Tetragonal MoNi5Al4 from first principles

This crystal was modelled from MoCo5Al4 (P4/mmm) by replacing Co by Ni.

Method
We optimised the atoms and lattice with plane-wave r2SCAN in VASP, keeping the symmetry. We then ran the hybrid HSE06 (VASP) on the result. For comparison we relaxed it with the machine-learned potential SevenNet-l3i5 and mBEEF (VASP).

Computing times, on virtual CPUs of a shared Intel Xeon server
Method | k-points | One run
r2SCAN (VASP) | 11×11×2 | not given
r2SCAN (GPAW) | 11×11×2 | 5.3 min on 8 CPUs
rSCAN (VASP) | 11×11×2 | not given
mBEEF (VASP) | 11×11×2 | not given
HSE06 (VASP) | 12×12×2 | not given
SevenNet-l3i5 | n/a | under 1 s on 1 CPU
One run is the wall time to compute the 10-atom cell from scratch, at fixed geometry with those k-points, plus any analysis of its bands, orbitals and charges, which differs between methods. HSE06 (VASP) takes its exact exchange from every second k-point along each axis.

The properties listed below are for a state with no moment on Ni. HSE06 tends to make a metal's bands too wide and its moments too large, so a GGA is often nearer to measurement. mBEEF is a meta-GGA that was fitted to molecules, solids and adsorption together. The density of states is a broadened average over interpolated bands, and can be 20% or more from the value at the Fermi level itself.

Structure
The crystal is tetragonal (P4/mmm). Its primitive cell in POSCAR format:
MoNi5Al4
1.0
2.7854 0 0
0 2.7854 0
0 0 15.3874
Al Ni Mo
4 5 1
Direct
0 0 0.2093
0 0 0.7907
0 0 0.4031
0 0 0.5969
0.5 0.5 0.5
0.5 0.5 0.1146
0.5 0.5 0.8854
0.5 0.5 0.3064
0.5 0.5 0.6936
0 0 0

Properties
Method | Formation energy (eV/atom) | Volume per atom (Å³) | Bulk modulus (GPa) | Density of states at E_F (states/eV per atom)
r2SCAN | −0.531 | 11.94 | n/a | 0.59
HSE06 | n/a | n/a | n/a | 0.37
SevenNet-l3i5 | −0.502 | 12.26 | 170 | n/a
mBEEF | −0.599 | 11.82 | n/a | 0.58

It has no band gap in r2SCAN, and the states at the Fermi level are mainly Ni d. It has none in HSE06 either. RPA@r2SCAN in the program VASP has no result, as it didn't converge within the allowed steps. The force field EAM has no result, as it relaxes the parent to another structure.

Stability
At 0 K, SevenNet-l3i5 finds no imaginary vibration at the zone centre.